Relaxed structures: Al3BN4

Biaxial strain was applied to Al3BN4 in the (110) plane. Positive strain is tensile. The atoms and the rest of the lattice relaxed, so that the only stress is the imposed one.

Al3BN4 (P-43m), relaxed in MS0 (VASP):
{"group": "P-43m", "cell": {"a": 4.191}, "sites": [["Al", "3c", 0, 0.5, 0.5], ["B", "1a", 0, 0, 0], ["N", "4e", 0.2284, 0.2284, 0.2284]]}

Al3BN4 (P-43m), -0.5% biaxial strain in the (110) plane, relaxed in r2SCAN (our DFT code):
{"group": "Cmm2", "cell": {"a": 5.899, "b": 5.943, "c": 4.171}, "sites": [["Al", "2b", 0, 0.5, 0.0011], ["Al", "4c", 0.25, 0.25, 0.5005], ["B", "2a", 0, 0, 0.9993], ["N", "4d", 0.2284, 0, 0.7714], ["N", "4e", 0, 0.2283, 0.2279]]}

Al3BN4 (P-43m), -0.5% biaxial strain in the (110) plane, relaxed in PBEsol (our DFT code):
{"group": "Cmm2", "cell": {"a": 5.903, "b": 5.948, "c": 4.174}, "sites": [["Al", "2b", 0, 0.5, 0.0011], ["Al", "4c", 0.25, 0.25, 0.5006], ["B", "2a", 0, 0, 0.9994], ["N", "4d", 0.227, 0, 0.7728], ["N", "4e", 0, 0.2267, 0.2263]]}

Al3BN4 (P-43m), -0.5% biaxial strain in the (110) plane, relaxed in MS0 (VASP):
{"group": "Cmm2", "cell": {"a": 5.897, "b": 5.941, "c": 4.17}, "sites": [["Al", "2b", 0, 0.5, 0.0011], ["Al", "4c", 0.25, 0.25, 0.5005], ["B", "2a", 0, 0, 0.9993], ["N", "4d", 0.2284, 0, 0.7714], ["N", "4e", 0, 0.2283, 0.2279]]}

Al3BN4 (P-43m), -0.5% biaxial strain in the (110) plane, relaxed in r2SCAN+D4 (our DFT code):
{"group": "Cmm2", "cell": {"a": 5.888, "b": 5.931, "c": 4.163}, "sites": [["Al", "2b", 0, 0.5, 0.0011], ["Al", "4c", 0.25, 0.25, 0.5005], ["B", "2a", 0, 0, 0.9993], ["N", "4d", 0.2285, 0, 0.7713], ["N", "4e", 0, 0.2283, 0.228]]}

Al3BN4 (P-43m), -0.5% biaxial strain in the (110) plane, relaxed in LDA (SIESTA):
{"group": "Cmm2", "cell": {"a": 5.859, "b": 5.903, "c": 4.143}, "sites": [["Al", "2b", 0, 0.5, 0.0011], ["Al", "4c", 0.25, 0.25, 0.5006], ["B", "2a", 0, 0, 0.9995], ["N", "4d", 0.2276, 0, 0.7721], ["N", "4e", 0, 0.2273, 0.2269]]}

Al3BN4 (P-43m), +0.5% biaxial strain in the (110) plane, relaxed in r2SCAN (our DFT code):
{"group": "Cmm2", "cell": {"a": 5.915, "b": 5.959, "c": 4.213}, "sites": [["Al", "2b", 0, 0.5, 0.001], ["Al", "4c", 0.25, 0.25, 0.5005], ["B", "2a", 0, 0, 0.9992], ["N", "4d", 0.2285, 0, 0.7712], ["N", "4e", 0, 0.2284, 0.2282]]}

Al3BN4 (P-43m), +0.5% biaxial strain in the (110) plane, relaxed in PBEsol (our DFT code):
{"group": "Cmm2", "cell": {"a": 5.918, "b": 5.962, "c": 4.216}, "sites": [["Al", "2b", 0, 0.5, 0.0011], ["Al", "4c", 0.25, 0.25, 0.5005], ["B", "2a", 0, 0, 0.9994], ["N", "4d", 0.227, 0, 0.7727], ["N", "4e", 0, 0.2268, 0.2266]]}

Al3BN4 (P-43m), +0.5% biaxial strain in the (110) plane, relaxed in MS0 (VASP):
{"group": "Cmm2", "cell": {"a": 5.913, "b": 5.957, "c": 4.212}, "sites": [["Al", "2b", 0, 0.5, 0.001], ["Al", "4c", 0.25, 0.25, 0.5005], ["B", "2a", 0, 0, 0.9992], ["N", "4d", 0.2285, 0, 0.7712], ["N", "4e", 0, 0.2284, 0.2282]]}

Al3BN4 (P-43m), +0.5% biaxial strain in the (110) plane, relaxed in r2SCAN+D4 (our DFT code):
{"group": "Cmm2", "cell": {"a": 5.904, "b": 5.947, "c": 4.205}, "sites": [["Al", "2b", 0, 0.5, 0.001], ["Al", "4c", 0.25, 0.25, 0.5005], ["B", "2a", 0, 0, 0.9992], ["N", "4d", 0.2286, 0, 0.7711], ["N", "4e", 0, 0.2285, 0.2283]]}

Al3BN4 (P-43m), +0.5% biaxial strain in the (110) plane, relaxed in LDA (SIESTA):
{"group": "Cmm2", "cell": {"a": 5.875, "b": 5.918, "c": 4.184}, "sites": [["Al", "2b", 0, 0.5, 0.0011], ["Al", "4c", 0.25, 0.25, 0.5005], ["B", "2a", 0, 0, 0.9995], ["N", "4d", 0.2276, 0, 0.7721], ["N", "4e", 0, 0.2273, 0.2271]]}

Al3BN4 (P-43m), +1% biaxial strain in the (110) plane, relaxed in r2SCAN (our DFT code):
{"group": "Cmm2", "cell": {"a": 5.902, "b": 5.988, "c": 4.234}, "sites": [["Al", "2b", 0, 0.5, 0.002], ["Al", "4c", 0.25, 0.25, 0.5009], ["B", "2a", 0, 0, 0.9983], ["N", "4d", 0.2286, 0, 0.7709], ["N", "4e", 0, 0.2285, 0.228]]}

Al3BN4 (P-43m), +1% biaxial strain in the (110) plane, relaxed in PBEsol (our DFT code):
{"group": "Cmm2", "cell": {"a": 5.904, "b": 5.992, "c": 4.237}, "sites": [["Al", "2b", 0, 0.5, 0.0021], ["Al", "4c", 0.25, 0.25, 0.501], ["B", "2a", 0, 0, 0.9987], ["N", "4d", 0.2272, 0, 0.7723], ["N", "4e", 0, 0.2267, 0.2263]]}

Al3BN4 (P-43m), +1% biaxial strain in the (110) plane, relaxed in MS0 (VASP):
{"group": "Cmm2", "cell": {"a": 5.9, "b": 5.986, "c": 4.233}, "sites": [["Al", "2b", 0, 0.5, 0.002], ["Al", "4c", 0.25, 0.25, 0.5009], ["B", "2a", 0, 0, 0.9984], ["N", "4d", 0.2286, 0, 0.7709], ["N", "4e", 0, 0.2284, 0.228]]}

Al3BN4 (P-43m), +1% biaxial strain in the (110) plane, relaxed in r2SCAN+D4 (our DFT code):
{"group": "Cmm2", "cell": {"a": 5.89, "b": 5.976, "c": 4.226}, "sites": [["Al", "2b", 0, 0.5, 0.002], ["Al", "4c", 0.25, 0.25, 0.501], ["B", "2a", 0, 0, 0.9983], ["N", "4d", 0.2287, 0, 0.7707], ["N", "4e", 0, 0.2285, 0.2281]]}

Al3BN4 (P-43m), +1% biaxial strain in the (110) plane, relaxed in LDA (SIESTA):
{"group": "Cmm2", "cell": {"a": 5.861, "b": 5.947, "c": 4.205}, "sites": [["Al", "2b", 0, 0.5, 0.0021], ["Al", "4c", 0.25, 0.25, 0.501], ["B", "2a", 0, 0, 0.9989], ["N", "4d", 0.2278, 0, 0.7716], ["N", "4e", 0, 0.2272, 0.2268]]}

Al3BN4 (P-43m), +1% biaxial strain in the (110) plane, other dimensions held, relaxed in r2SCAN (our DFT code):
{"group": "Cmm2", "cell": {"a": 5.929, "b": 5.988, "c": 4.234}, "sites": [["Al", "2b", 0, 0.5, 0.0014], ["Al", "4c", 0.25, 0.25, 0.5006], ["B", "2a", 0, 0, 0.9988], ["N", "4d", 0.2286, 0, 0.771], ["N", "4e", 0, 0.2285, 0.2283]]}

Al3BN4 (P-43m), +1% biaxial strain in the (110) plane, other dimensions held, relaxed in PBEsol (our DFT code):
{"group": "Cmm2", "cell": {"a": 5.933, "b": 5.992, "c": 4.237}, "sites": [["Al", "2b", 0, 0.5, 0.0014], ["Al", "4c", 0.25, 0.25, 0.5007], ["B", "2a", 0, 0, 0.9991], ["N", "4d", 0.2271, 0, 0.7725], ["N", "4e", 0, 0.2268, 0.2266]]}

Al3BN4 (P-43m), +1% biaxial strain in the (110) plane, other dimensions held, relaxed in MS0 (VASP):
{"group": "Cmm2", "cell": {"a": 5.927, "b": 5.986, "c": 4.233}, "sites": [["Al", "2b", 0, 0.5, 0.0013], ["Al", "4c", 0.25, 0.25, 0.5006], ["B", "2a", 0, 0, 0.9988], ["N", "4d", 0.2286, 0, 0.771], ["N", "4e", 0, 0.2285, 0.2282]]}

Al3BN4 (P-43m), +1% biaxial strain in the (110) plane, other dimensions held, relaxed in r2SCAN+D4 (our DFT code):
{"group": "Cmm2", "cell": {"a": 5.917, "b": 5.976, "c": 4.226}, "sites": [["Al", "2b", 0, 0.5, 0.0014], ["Al", "4c", 0.25, 0.25, 0.5006], ["B", "2a", 0, 0, 0.9988], ["N", "4d", 0.2287, 0, 0.7709], ["N", "4e", 0, 0.2286, 0.2283]]}

Al3BN4 (P-43m), +1% biaxial strain in the (110) plane, other dimensions held, relaxed in LDA (SIESTA):
{"group": "Cmm2", "cell": {"a": 5.888, "b": 5.947, "c": 4.205}, "sites": [["Al", "2b", 0, 0.5, 0.0014], ["Al", "4c", 0.25, 0.25, 0.5007], ["B", "2a", 0, 0, 0.9993], ["N", "4d", 0.2277, 0, 0.7719], ["N", "4e", 0, 0.2273, 0.2271]]}
